Relaxed structures: Ga2AlN3

In Ga2AlN3, every N atom was replaced by P, As or Sb. Each began in the structure of Ga2AlN3, and the atoms and the lattice relaxed within its symmetry.

Ga2AlN3 (P3m1), relaxed in PBE+D4 (VASP):
{"group": "P3m1", "cell": {"a": 3.152, "c": 7.722}, "sites": [["Al", "1a", 0, 0, 0.9997], ["Ga", "1b", "1/3", "2/3", 0.3307], ["Ga", "1c", "2/3", "1/3", 0.6695], ["N", "1a", 0, 0, 0.2435], ["N", "1b", "1/3", "2/3", 0.5829], ["N", "1c", "2/3", "1/3", 0.9237]]}

Ga2AlP3 (P3m1), relaxed in PBE+D4 (VASP):
{"group": "P3m1", "cell": {"a": 3.847, "c": 9.417}, "sites": [["Al", "1a", 0, 0, 0.9998], ["Ga", "1b", "1/3", "2/3", 0.3335], ["Ga", "1c", "2/3", "1/3", 0.6665], ["P", "1a", 0, 0, 0.2498], ["P", "1b", "1/3", "2/3", 0.5832], ["P", "1c", "2/3", "1/3", 0.9172]]}

Ga2AlAs3 (P3m1), relaxed in PBE+D4 (VASP):
{"group": "P3m1", "cell": {"a": 4.009, "c": 9.81}, "sites": [["Al", "1a", 0, 0, 0.9995], ["As", "1a", 0, 0, 0.2495], ["As", "1b", "1/3", "2/3", 0.5833], ["As", "1c", "2/3", "1/3", 0.9176], ["Ga", "1b", "1/3", "2/3", 0.3335], ["Ga", "1c", "2/3", "1/3", 0.6667]]}

Ga2AlSb3 (P3m1), relaxed in PBE+D4 (VASP):
{"group": "P3m1", "cell": {"a": 4.337, "c": 10.593}, "sites": [["Al", "1a", 0, 0, 0.9997], ["Ga", "1b", "1/3", "2/3", 0.3339], ["Ga", "1c", "2/3", "1/3", 0.6659], ["Sb", "1a", 0, 0, 0.2507], ["Sb", "1b", "1/3", "2/3", 0.5834], ["Sb", "1c", "2/3", "1/3", 0.9164]]}
